Relaxed structures: Ti2CN

The amount of Pb in Ti2CN was varied, by putting it in place of one Ti atom (next to 2 C and 4 N) in cells of 32, 16 and 8 atoms. In each cell the atoms and the lattice relaxed.

Pb substituting for Ti (next to 2 C and 4 N) in Ti2CN (Pmmn), 6.25% Pb, relaxed in r2SCAN:
{"group": "Fmm2", "cell": {"a": 8.642, "b": 12.238, "c": 12.278}, "sites": [["C", "8b", 0.25, 0.25, 0.3135], ["C", "8c", 0, 0.1249, 0.6868], ["C", "8c", 0, 0.1323, 0.191], ["C", "8d", 0.2492, 0, 0.3129], ["N", "8b", 0.25, 0.25, 0.0613], ["N", "8c", 0, 0.1252, 0.4384], ["N", "8c", 0, 0.1292, 0.9336], ["N", "8d", 0.2363, 0, 0.5586], ["Pb", "4a", 0, 0, 0.067], ["Ti", "4a", 0, 0, 0.3146], ["Ti", "4a", 0, 0, 0.5655], ["Ti", "4a", 0, 0, 0.8084], ["Ti", "8c", 0, 0.2452, 0.5666], ["Ti", "8c", 0, 0.2484, 0.8125], ["Ti", "16e", 0.245, 0.1263, 0.4331], ["Ti", "16e", 0.2473, 0.1273, 0.6905]]}

Pb substituting for Ti (next to 2 C and 4 N) in Ti2CN (Pmmn), 6.25% Pb, relaxed in PBEsol:
{"group": "Fmm2", "cell": {"a": 8.586, "b": 12.154, "c": 12.186}, "sites": [["C", "8b", 0.25, 0.25, 0.3133], ["C", "8c", 0, 0.1249, 0.687], ["C", "8c", 0, 0.1325, 0.1915], ["C", "8d", 0.2493, 0, 0.3127], ["N", "8b", 0.25, 0.25, 0.0614], ["N", "8c", 0, 0.1252, 0.4383], ["N", "8c", 0, 0.1294, 0.9333], ["N", "8d", 0.2361, 0, 0.5588], ["Pb", "4a", 0, 0, 0.0676], ["Ti", "4a", 0, 0, 0.3152], ["Ti", "4a", 0, 0, 0.5649], ["Ti", "4a", 0, 0, 0.8089], ["Ti", "8c", 0, 0.2452, 0.5656], ["Ti", "8c", 0, 0.2487, 0.8127], ["Ti", "16e", 0.2452, 0.1264, 0.4336], ["Ti", "16e", 0.2471, 0.1273, 0.6899]]}

Pb substituting for Ti (next to 2 C and 4 N) in Ti2CN (Pmmn), 12.5% Pb, relaxed in r2SCAN:
16
Lattice="3.0922 4.3587 0 3.0922 -4.3587 0 3.0922 0 -6.2695" pbc="T T T"
N 6.184 -2.037 -5.529
N 6.184 2.037 -5.529
Pb 3.092 0 -5.435
Ti 6.184 0 -5.359
C 4.723 0 -3.868
C 7.646 0 -3.868
Ti 4.638 -2.179 -3.839
Ti 4.638 2.179 -3.839
C 3.092 -2.174 -2.346
Ti 3.092 0 -2.349
Ti 6.184 0 -2.333
C 3.092 2.174 -2.346
Ti 4.638 -2.179 -0.884
N 1.597 0 -0.873
N 4.588 0 -0.873
Ti 4.638 2.179 -0.884

Pb substituting for Ti (next to 2 C and 4 N) in Ti2CN (Pmmn), 12.5% Pb, relaxed in PBEsol:
16
Lattice="3.0711 4.3319 0 3.0711 -4.3319 0 3.0711 0 -6.2132" pbc="T T T"
N 6.142 -2.03 -5.479
N 6.142 2.03 -5.479
Pb 3.071 0 -5.38
Ti 6.142 0 -5.331
Ti 4.607 -2.166 -3.813
C 4.694 0 -3.83
C 7.591 0 -3.83
Ti 4.607 2.166 -3.813
C 3.071 -2.161 -2.328
Ti 3.071 0 -2.331
Ti 6.142 0 -2.31
C 3.071 2.161 -2.328
Ti 4.607 -2.166 -0.869
N 1.592 0 -0.858
N 4.55 0 -0.858
Ti 4.607 2.166 -0.869

Pb substituting for Ti (next to 2 C and 4 N) in Ti2CN (Pmmn), 25% Pb, relaxed in r2SCAN:
8
Lattice="3.1985 0 0 0 4.1489 0 0 0 7.993" pbc="T T T"
Pb 0 0 1.375
C 1.599 0 3.405
Ti 1.599 2.074 3.759
C 0 2.074 5.008
Ti 0 0 5.214
N 1.599 0 6.415
Ti 1.599 2.074 6.839
N 0 2.074 7.951

Pb substituting for Ti (next to 2 C and 4 N) in Ti2CN (Pmmn), 25% Pb, relaxed in PBEsol:
8
Lattice="3.1709 0 0 0 4.1609 0 0 0 7.6887" pbc="T T T"
N 0 2.08 0.027
Pb 0 0 1.311
C 1.585 0 3.287
Ti 1.585 2.08 3.555
C 0 2.08 4.819
Ti 0 0 4.979
N 1.585 0 6.217
Ti 1.585 2.08 6.56
